Cubic Mn21Al2B6 from first principles

The starting structure is that of Ni21In2P6 (Fm-3m), with Ni replaced by Mn, In replaced by Al, and P replaced by B.

Method
VASP relaxed the atoms and the lattice in PBE, with PBE PAW potentials (B, Al, Mn_pv), a 520 eV cutoff, Gaussian smearing of 0.1 eV and 4×4×4 k-points along the computed cell's own vectors. The spins are collinear and spin–orbit coupling is left out, so no moment has an orbital part. An atom's moment is the part within a sphere round it, so the atoms' moments needn't add up to the cell's. In a test, such moments on V to Ni lay typically 0.2 to 0.4 μB from measured ordered moments.

Computing times, on virtual CPUs of a shared Intel Xeon server
Method | k-points | Work | Runs | Total CPU time
PBE (VASP) | 4×4×4 | 1 cell of 29 atoms, relaxed | 3 | 80 min
A total includes any relaxation, mostly from another method's geometry, and further runs for band edges, spin states, other properties or references, whose cells and meshes can differ.

The PBE formation energy is against the pure elements, each relaxed by the same method, and has no fitted corrections. In a test on known compounds, such values lay typically 0.05 eV per atom from measured enthalpies, and over 0.18 in one case of ten. It doesn't show whether the crystal is stable against other compounds.

Results
Net spin moment of the 29-atom cell: PBE gives 21.27 μB
Formation energy: PBE gives −0.211 eV/atom
Volume: PBE gives 10.20 Å³ per atom

In PBE the state given has parallel spins, and no gap or one of under 0.1 eV. Its spins started with sizes of 4 μB on Mn. The crystal was relaxed from a start with parallel spins. No other order was tried, so the true one is left open. The relaxation kept the symmetry of the atoms and their starting spins. Any distortions of under 0.02 Å were then averaged out.

Structure
The crystal is cubic, Fm-3m (No. 225), with a = 10.578 Å. These and the sites are of the conventional cell, and the computed one has 29 atoms.

Element | Site | Position | Spin moment in PBE (μB)
B | 24e | 0, 0, 0.2703 | −0.07
Al | 8c | 1/4, 1/4, 1/4 | −0.01
Mn | 32f | 0.1157, 0.1157, 0.3843 | 1.31
Mn | 48h | 0, 0.1729, 0.1729 | 0.72
Mn | 4a | 0, 0, 0 | 2.27